Relaxed structures: Cu2InGaO4

In Cu2InGaO4 at 3 GPa, every In atom was replaced by Al or Sc. Each began in the structure of Cu2InGaO4, and the atoms and the lattice relaxed at 3 GPa within its symmetry.

Cu2AlGaO4 (P-3m1), at 3 GPa, relaxed in PBEsol (VASP):
{"group": "P-3m1", "cell": {"a": 2.89, "c": 11.34}, "sites": [["Al", "1a", 0, 0, 0], ["Cu", "2d", "1/3", "2/3", 0.2463], ["Ga", "1b", 0, 0, 0.5], ["O", "2d", "1/3", "2/3", 0.0836], ["O", "2d", "1/3", "2/3", 0.4086]]}
